Relaxed structures: PbZn2O3

Hydrostatic pressure was applied to PbZn2O3. The atoms and the lattice relaxed at each pressure.

PbZn2O3 (Immm), unstable to distortion according to a learned potential, relaxed in r2SCAN+D3(BJ) (VASP):
{"group": "Immm", "cell": {"a": 3.332, "b": 4.237, "c": 10.517}, "sites": [["O", "2c", 0, 0, 0.5], ["O", "4j", 0, 0.5, 0.2993], ["Pb", "2a", 0, 0, 0], ["Zn", "4i", 0, 0, 0.3123]]}

PbZn2O3 (Immm), unstable to distortion according to a learned potential, relaxed in AM05 (SIESTA):
{"group": "Immm", "cell": {"a": 3.36, "b": 4.224, "c": 10.59}, "sites": [["O", "2c", 0, 0, 0.5], ["O", "4j", 0, 0.5, 0.2982], ["Pb", "2a", 0, 0, 0], ["Zn", "4i", 0, 0, 0.3119]]}

PbZn2O3 (Immm), at 2.5 GPa, relaxed in HSE06 (our DFT code):
{"group": "Immm", "cell": {"a": 3.348, "b": 4.236, "c": 10.501}, "sites": [["O", "2c", 0, 0, 0.5], ["O", "4j", 0, 0.5, 0.298], ["Pb", "2a", 0, 0, 0], ["Zn", "4i", 0, 0, 0.3118]]}

PbZn2O3 (Immm), at 2.5 GPa, relaxed in PBEsol (our DFT code):
{"group": "Immm", "cell": {"a": 3.328, "b": 4.215, "c": 10.474}, "sites": [["O", "2c", 0, 0, 0.5], ["O", "4j", 0, 0.5, 0.2983], ["Pb", "2a", 0, 0, 0], ["Zn", "4i", 0, 0, 0.3123]]}

PbZn2O3 (Immm), at 2.5 GPa, relaxed in r2SCAN (our DFT code):
{"group": "Immm", "cell": {"a": 3.35, "b": 4.222, "c": 10.489}, "sites": [["O", "2c", 0, 0, 0.5], ["O", "4j", 0, 0.5, 0.2974], ["Pb", "2a", 0, 0, 0], ["Zn", "4i", 0, 0, 0.312]]}

PbZn2O3 (Immm), at 2.5 GPa, relaxed in r2SCAN+D3(BJ) (VASP):
{"group": "Immm", "cell": {"a": 3.307, "b": 4.213, "c": 10.476}, "sites": [["O", "2c", 0, 0, 0.5], ["O", "4j", 0, 0.5, 0.2999], ["Pb", "2a", 0, 0, 0], ["Zn", "4i", 0, 0, 0.3125]]}

PbZn2O3 (Immm), at 2.5 GPa, relaxed in AM05 (SIESTA):
{"group": "Immm", "cell": {"a": 3.328, "b": 4.203, "c": 10.549}, "sites": [["O", "2c", 0, 0, 0.5], ["O", "4j", 0, 0.5, 0.2989], ["Pb", "2a", 0, 0, 0], ["Zn", "4i", 0, 0, 0.3122]]}

PbZn2O3 (Immm), at 5 GPa, relaxed in HSE06 (our DFT code):
{"group": "Immm", "cell": {"a": 3.324, "b": 4.214, "c": 10.457}, "sites": [["O", "2c", 0, 0, 0.5], ["O", "4j", 0, 0.5, 0.2985], ["Pb", "2a", 0, 0, 0], ["Zn", "4i", 0, 0, 0.312]]}

PbZn2O3 (Immm), at 5 GPa, relaxed in PBEsol (our DFT code):
{"group": "Immm", "cell": {"a": 3.304, "b": 4.194, "c": 10.431}, "sites": [["O", "2c", 0, 0, 0.5], ["O", "4j", 0, 0.5, 0.2989], ["Pb", "2a", 0, 0, 0], ["Zn", "4i", 0, 0, 0.3125]]}

PbZn2O3 (Immm), at 5 GPa, relaxed in r2SCAN (our DFT code):
{"group": "Immm", "cell": {"a": 3.327, "b": 4.201, "c": 10.447}, "sites": [["O", "2c", 0, 0, 0.5], ["O", "4j", 0, 0.5, 0.298], ["Pb", "2a", 0, 0, 0], ["Zn", "4i", 0, 0, 0.3121]]}

PbZn2O3 (Immm), at 5 GPa, relaxed in r2SCAN+D3(BJ) (VASP):
{"group": "Immm", "cell": {"a": 3.285, "b": 4.192, "c": 10.439}, "sites": [["O", "2c", 0, 0, 0.5], ["O", "4j", 0, 0.5, 0.3004], ["Pb", "2a", 0, 0, 0], ["Zn", "4i", 0, 0, 0.3127]]}

PbZn2O3 (Immm), at 5 GPa, relaxed in AM05 (SIESTA):
{"group": "Immm", "cell": {"a": 3.305, "b": 4.184, "c": 10.508}, "sites": [["O", "2c", 0, 0, 0.5], ["O", "4j", 0, 0.5, 0.2994], ["Pb", "2a", 0, 0, 0], ["Zn", "4i", 0, 0, 0.3125]]}

PbZn2O3 (Immm), at 10 GPa, relaxed in HSE06 (our DFT code):
{"group": "Immm", "cell": {"a": 3.28, "b": 4.174, "c": 10.381}, "sites": [["O", "2c", 0, 0, 0.5], ["O", "4j", 0, 0.5, 0.2995], ["Pb", "2a", 0, 0, 0], ["Zn", "4i", 0, 0, 0.3122]]}

PbZn2O3 (Immm), at 10 GPa, relaxed in PBEsol (our DFT code):
{"group": "Immm", "cell": {"a": 3.259, "b": 4.155, "c": 10.359}, "sites": [["O", "2c", 0, 0, 0.5], ["O", "4j", 0, 0.5, 0.2999], ["Pb", "2a", 0, 0, 0], ["Zn", "4i", 0, 0, 0.3128]]}

PbZn2O3 (Immm), at 10 GPa, relaxed in r2SCAN (our DFT code):
{"group": "Immm", "cell": {"a": 3.283, "b": 4.162, "c": 10.373}, "sites": [["O", "2c", 0, 0, 0.5], ["O", "4j", 0, 0.5, 0.299], ["Pb", "2a", 0, 0, 0], ["Zn", "4i", 0, 0, 0.3124]]}

PbZn2O3 (Immm), at 10 GPa, relaxed in r2SCAN+D3(BJ) (VASP):
{"group": "Immm", "cell": {"a": 3.243, "b": 4.154, "c": 10.372}, "sites": [["O", "2c", 0, 0, 0.5], ["O", "4j", 0, 0.5, 0.3013], ["Pb", "2a", 0, 0, 0], ["Zn", "4i", 0, 0, 0.3129]]}

PbZn2O3 (Immm), at 10 GPa, relaxed in AM05 (SIESTA):
{"group": "Immm", "cell": {"a": 3.259, "b": 4.15, "c": 10.427}, "sites": [["O", "2c", 0, 0, 0.5], ["O", "4j", 0, 0.5, 0.3004], ["Pb", "2a", 0, 0, 0], ["Zn", "4i", 0, 0, 0.3126]]}
